Relaxed structures: MgAg6Bi

In MgAg6Bi, one Ag atom in 18 (site 2 of 2) was replaced by Cd or Au. All runs used one cell of 24 atoms, in which the atoms and the lattice relaxed.

MgAg6Bi (P-6m2), relaxed in r2SCAN:
{"group": "P-6m2", "cell": {"a": 6.081, "c": 4.794}, "sites": [["Ag", "3j", 0.5098, 0.0196, 0], ["Ag", "3k", 0.3301, 0.1651, 0.5], ["Bi", "1d", "1/3", "2/3", 0.5], ["Mg", "1a", 0, 0, 0]]}

MgAg6Bi (P-6m2), relaxed in PBEsol:
{"group": "P-6m2", "cell": {"a": 5.985, "c": 4.773}, "sites": [["Ag", "3j", 0.5086, 0.0171, 0], ["Ag", "3k", 0.3321, 0.1661, 0.5], ["Bi", "1d", "1/3", "2/3", 0.5], ["Mg", "1a", 0, 0, 0]]}

MgAg6Bi (P-6m2), relaxed in HSE06:
{"group": "P-6m2", "cell": {"a": 6.097, "c": 4.855}, "sites": [["Ag", "3j", 0.5083, 0.0166, 0], ["Ag", "3k", 0.3304, 0.1652, 0.5], ["Bi", "1d", "1/3", "2/3", 0.5], ["Mg", "1a", 0, 0, 0]]}

Cd substituting for Ag (site 2 of 2) in MgAg6Bi (P-6m2), 1 in 18, relaxed in r2SCAN:
24
Lattice="6.0531 0.0852 4.7932 -2.9527 5.2848 4.7932 -3.1095 -5.3858 4.8047" pbc="T T T"
Ag -0.069 -1.803 2.417
Ag -1.471 0.859 2.402
Ag 1.484 0.924 2.408
Ag -1.485 -2.758 4.808
Mg 0.037 -0.028 4.797
Ag -2.996 0.075 4.81
Ag 3.07 0.163 4.786
Ag -1.569 2.547 4.784
Mg -2.884 5.237 4.843
Cd 1.434 -4.425 7.199
Bi -3.107 -1.804 7.199
Ag -0.064 -1.758 7.186
Bi 2.981 -1.649 7.195
Ag -1.485 0.834 7.192
Ag 1.521 0.95 7.177
Bi -0.04 3.517 7.192
Ag 3.041 3.61 7.186
Mg 0.07 -0.046 9.544
Ag -1.469 -2.732 9.591
Ag 1.398 -2.742 9.597
Ag -2.995 0.049 9.595
Ag -1.565 2.534 9.602
Ag 1.622 2.637 9.59
Ag 1.489 0.922 11.994

Cd substituting for Ag (site 2 of 2) in MgAg6Bi (P-6m2), 1 in 18, relaxed in PBEsol:
24
Lattice="5.9757 0.0615 4.7684 -2.9346 5.2058 4.7684 -3.0468 -5.2772 4.7758" pbc="T T T"
Ag -1.471 0.862 2.385
Ag 1.472 0.896 2.395
Ag -1.455 -2.697 4.783
Mg 0.024 -0.018 4.771
Ag -2.967 0.074 4.784
Ag 3.017 0.126 4.761
Ag -1.551 2.526 4.758
Mg -2.879 5.165 4.821
Ag -0.044 -1.729 7.146
Ag 1.512 0.924 7.139
Bi -0.033 3.449 7.147
Ag 2.996 3.535 7.149
Cd 1.42 -4.342 7.159
Bi -3.043 -1.766 7.159
Bi 2.968 -1.642 7.163
Ag -1.486 0.837 7.156
Ag -2.982 3.427 7.171
Ag -1.443 -2.675 9.534
Ag 1.398 -2.681 9.546
Mg 0.059 -0.035 9.489
Ag -2.964 0.052 9.54
Ag -1.539 2.523 9.549
Ag 1.584 2.592 9.539
Ag 1.474 0.899 11.929

Cd substituting for Ag (site 2 of 2) in MgAg6Bi (P-6m2), 1 in 18, relaxed in HSE06:
24
Lattice="6.0721 0.0939 4.839 -2.9548 5.3055 4.839 -3.128 -5.4178 4.8526" pbc="T T T"
Ag -0.071 -1.808 2.44
Ag -1.486 0.865 2.425
Ag 1.486 0.932 2.429
Mg 0.038 -0.03 4.844
Ag 3.084 0.147 4.832
Ag -1.55 2.562 4.831
Ag -1.499 -2.766 4.856
Ag -3.001 0.049 4.856
Mg -2.884 5.257 4.892
Ag 1.523 0.954 7.247
Cd 1.419 -4.439 7.27
Bi -3.124 -1.816 7.27
Ag -0.071 -1.765 7.258
Bi 2.987 -1.658 7.263
Ag -1.499 0.842 7.262
Bi -0.033 3.535 7.263
Mg 0.07 -0.05 9.634
Ag 1.412 -2.75 9.689
Ag -1.489 -2.749 9.684
Ag -3.002 0.028 9.69
Ag -1.547 2.549 9.694
Ag 1.627 2.652 9.683
Ag -0.077 -1.781 12.107
Ag 1.487 0.926 12.11

Au substituting for Ag (site 2 of 2) in MgAg6Bi (P-6m2), 1 in 18, relaxed in r2SCAN:
24
Lattice="6.0792 0.0212 4.7705 -3.0213 5.2754 4.7705 -3.0636 -5.3062 4.7776" pbc="T T T"
Ag -0.01 -1.714 2.379
Ag -1.497 0.867 2.376
Ag -1.467 -2.677 4.77
Ag 1.378 -2.716 4.785
Mg 0.009 -0.01 4.773
Ag -3.026 0.08 4.758
Ag 3.038 0.158 4.761
Ag -1.586 2.574 4.788
Ag 1.581 2.602 4.776
Ag -1.563 -4.407 7.15
Bi 3.023 -1.746 7.122
Ag 3.052 3.465 7.147
Bi -3.082 -1.762 7.162
Ag -0.032 -1.755 7.173
Ag -4.5 0.894 7.169
Ag -1.503 0.856 7.169
Ag 1.475 0.859 7.166
Bi -0.001 3.524 7.194
Ag 1.407 -2.687 9.517
Ag 1.638 2.581 9.543
Mg -0.015 -0.002 9.595
Ag -3.058 0.088 9.577
Au -1.392 0.793 11.932
Mg -0.015 -0.002 14.269

Au substituting for Ag (site 2 of 2) in MgAg6Bi (P-6m2), 1 in 18, relaxed in PBEsol:
24
Lattice="5.9875 0.0108 4.7572 -2.9844 5.1907 4.7572 -3.0046 -5.2042 4.7592" pbc="T T T"
Ag -0.002 -1.703 2.373
Ag -1.485 0.863 2.374
Ag -2.989 0.078 4.75
Ag -1.438 -2.627 4.754
Ag 1.394 -2.648 4.764
Mg 0.003 -0.003 4.758
Ag 2.99 0.115 4.752
Ag -1.563 2.548 4.766
Ag 1.555 2.557 4.762
Ag -1.507 -4.326 7.128
Bi -3.011 -1.732 7.137
Ag -0.012 -1.738 7.147
Bi 2.991 -1.722 7.117
Ag -4.451 0.876 7.142
Ag -1.491 0.853 7.142
Ag 1.473 0.851 7.142
Ag 3.002 3.426 7.131
Bi 0.002 3.46 7.156
Ag 1.404 -2.634 9.501
Ag -3.007 0.086 9.531
Ag 1.589 2.549 9.515
Mg -0.017 0.003 9.551
Au -1.421 0.817 11.895
Mg -0.014 0.008 14.238

Au substituting for Ag (site 2 of 2) in MgAg6Bi (P-6m2), 1 in 18, relaxed in HSE06:
24
Lattice="6.1144 -0.0176 4.8389 -3.0724 5.2864 4.8389 -3.0403 -5.2659 4.8368" pbc="T T T"
Ag 0.019 -1.712 2.41
Ag -1.513 0.881 2.412
Ag -1.457 -2.652 4.83
Ag 1.433 -2.682 4.847
Mg -0.007 0.005 4.838
Ag 3.041 0.102 4.829
Ag 1.569 2.59 4.846
Ag -1.607 2.61 4.852
Ag -1.516 -4.39 7.244
Bi 3.079 -1.776 7.234
Ag 0.005 -1.756 7.27
Bi -3.054 -1.746 7.257
Ag 1.494 0.841 7.267
Ag -4.545 0.901 7.264
Ag -1.519 0.872 7.264
Bi 0.006 3.51 7.282
Ag 3.063 3.47 7.251
Mg 3.04 -5.259 9.626
Ag 1.444 -2.666 9.654
Mg -0.037 0.019 9.726
Ag -3.08 0.105 9.698
Ag 3.051 0.071 9.664
Ag 1.613 2.582 9.677
Au -1.428 0.827 12.096
